Relaxed structures from a DFT study of H on Te's site in Te (P3121)

They can include metastable forms and reference structures, such as a clean host or a free molecule. Learned potentials proposed many of the starting structures, and made any amorphous part.

A periodic cell (HTe53, net moment 1 μB), relaxed in DD-RSH-CAM:
54
Lattice="-13.4167 0 0 -6.7084 -11.6192 0 -6.7084 3.8731 11.8911" pbc="T T T"
Te -16.252 -4.927 0.008
Te -11.775 -4.903 0.001
Te -9.552 -1.018 0.031
Te -3.234 -0.006 1.934
Te -7.747 -7.751 1.955
Te -16.674 -7.697 1.968
Te -12.209 -7.74 1.966
Te -9.986 -3.882 1.976
Te -5.532 -3.852 1.972
Te -14.477 -3.836 1.96
Te -7.736 0.008 1.976
H -12.794 0.137 3.069
Te -18.443 -6.705 3.921
Te -13.954 -6.727 3.926
Te -9.481 -6.736 3.919
Te -16.229 -2.819 3.92
Te -7.273 -2.835 3.933
Te -9.451 1.029 3.924
Te -4.982 1.028 3.906
Te -11.709 -2.934 3.956
Te -13.938 0.965 4
Te -18.465 -8.797 5.924
Te -13.994 -8.812 5.92
Te -20.715 -4.923 5.942
Te -16.264 -4.903 5.926
Te -18.468 -1.021 5.948
Te -9.522 -1.027 5.929
Te -22.965 -8.802 5.956
Te -11.777 -4.968 5.952
Te -14.018 -1.058 5.961
Te -21.185 -7.762 7.936
Te -12.218 -7.759 7.889
Te -16.693 -7.724 7.903
Te -18.95 -3.856 7.918
Te -9.981 -3.869 7.917
Te -14.522 -3.833 7.91
Te -16.713 0.042 7.947
Te -7.768 0.018 7.91
Te -12.242 0.032 7.962
Te -14.003 -6.784 9.861
Te -22.91 -6.731 9.902
Te -18.437 -6.711 9.863
Te -20.691 -2.845 9.876
Te -16.236 -2.81 9.873
Te -11.742 -2.808 9.858
Te -9.568 1.023 9.863
Te -18.485 1.078 9.897
Te -14.014 1.063 9.904
Te -7.385 2.759 11.704
Te -20.696 -4.927 11.887
Te -16.238 -4.912 11.874
Te -11.717 -4.824 11.852
Te -14.006 -1.032 11.883
Te -11.753 2.832 11.872

A periodic cell (HTe53, charge -1), relaxed in DD-RSH-CAM:
54
Lattice="-13.4167 0 0 -6.7084 -11.6192 0 -6.7084 3.8731 11.8911" pbc="T T T"
Te -11.799 -4.862 0.002
Te -9.517 -1.027 0.011
Te -13.886 -0.945 0.058
Te -16.709 -7.728 1.944
Te -7.742 -7.744 1.95
Te -14.439 -3.768 1.944
Te -3.078 -0.036 1.862
Te -12.219 -7.731 1.961
Te -10.004 -3.867 1.982
Te -5.51 -3.843 1.967
Te -7.697 0.005 1.958
H -12.76 0.095 3.083
Te -18.443 -6.729 3.91
Te -13.956 -6.714 3.92
Te -9.485 -6.748 3.915
Te -16.213 -2.785 3.896
Te -7.26 -2.834 3.928
Te -9.437 1.012 3.894
Te -4.926 1.012 3.865
Te -11.729 -2.939 3.97
Te -13.909 0.938 3.997
Te -18.45 -8.796 5.928
Te -14.013 -8.798 5.916
Te -9.563 -8.823 5.94
Te -16.259 -4.867 5.91
Te -7.304 -4.915 5.939
Te -9.518 -1.04 5.907
Te -5.05 -0.983 5.933
Te -11.792 -4.983 5.965
Te -14.03 -1.032 6.013
Te -21.191 -7.766 7.916
Te -12.268 -7.751 7.918
Te -16.658 -7.714 7.895
Te -10.004 -3.865 7.924
Te -18.96 -3.843 7.911
Te -14.537 -3.822 7.911
Te -7.794 0.036 7.9
Te -12.215 0.038 7.984
Te -16.783 0.092 7.966
Te -18.407 -6.716 9.848
Te -9.573 1.043 9.848
Te -22.908 -6.741 9.89
Te -13.987 -6.737 9.929
Te -20.702 -2.821 9.866
Te -16.248 -2.788 9.867
Te -11.764 -2.816 9.865
Te -14.017 1.084 9.907
Te -18.567 1.158 9.948
Te -11.778 -4.867 11.825
Te -20.702 -4.909 11.876
Te -16.226 -4.903 11.868
Te -14 -1.004 11.882
Te -9.525 -0.984 11.857
Te -11.685 2.843 11.858

A periodic cell (HTe53, net moment 1 μB), relaxed in HSE06:
54
Lattice="-13.4167 0 0 -6.7084 -11.6192 0 -6.7084 3.8731 11.8911" pbc="T T T"
Te -13.999 -8.774 0.031
Te -9.526 -8.795 0.023
Te -18.423 -8.693 0.01
Te -16.207 -4.867 0.034
Te -11.754 -4.896 0.037
Te -7.276 -4.884 0.038
Te -4.996 -1.02 0.044
Te -9.518 -1.013 0.073
H -12.835 -0.128 0.881
Te -7.779 -7.768 2.002
Te -16.713 -7.711 2.011
Te -12.254 -7.741 1.998
Te -14.485 -3.851 2.027
Te -9.991 -3.902 2.018
Te -5.531 -3.859 2.013
Te -7.748 0.015 2.012
Te -3.25 0.027 2.038
Te -9.489 -6.737 3.94
Te -9.5 0.995 3.935
Te -18.461 -6.75 3.962
Te -13.959 -6.742 3.963
Te -16.216 -2.857 3.971
Te -11.691 -2.924 3.985
Te -7.25 -2.853 3.969
Te -5.003 1.01 3.971
Te -14.024 1.069 4.121
Te -22.946 -8.786 5.96
Te -18.527 -8.819 5.958
Te -13.998 -8.79 5.952
Te -20.704 -4.894 5.976
Te -16.258 -4.921 5.967
Te -11.754 -4.922 5.971
Te -18.45 -1.025 5.982
Te -9.5 -1.012 5.963
Te -14.027 -0.939 5.993
Te -16.759 -7.754 7.921
Te -12.226 -7.761 7.902
Te -14.542 -3.876 7.943
Te -7.787 0.026 7.943
Te -21.201 -7.75 7.957
Te -18.975 -3.864 7.955
Te -10.002 -3.863 7.96
Te -16.703 0.008 7.954
Te -12.273 0.041 7.989
Te -22.907 -6.764 9.939
Te -18.445 -6.757 9.903
Te -13.954 -6.706 9.87
Te -20.689 -2.853 9.912
Te -16.225 -2.869 9.917
Te -11.728 -2.824 9.907
Te -18.414 1.022 9.925
Te -13.993 1.049 9.949
Te -9.545 1.008 9.886
Te -7.235 2.915 11.839
